Relaxed structures: Fe4Ni

In Fe4Ni, every Ni atom was replaced by Mn, Co, Pd or Pt. Each began in the structure of Fe4Ni, and the atoms and the lattice relaxed within its symmetry.

Fe4Pd (Fmmm), held on the lattice of Fe4Ni, spin-polarized, relaxed in PBEsol (VASP):
{"group": "Fmmm", "cell": {"a": 2.835, "b": 3.906, "c": 19.57}, "sites": [["Fe", "8i", 0, 0, 0.2021], ["Fe", "8i", 0, 0, 0.3933], ["Pd", "4a", 0, 0, 0]]}
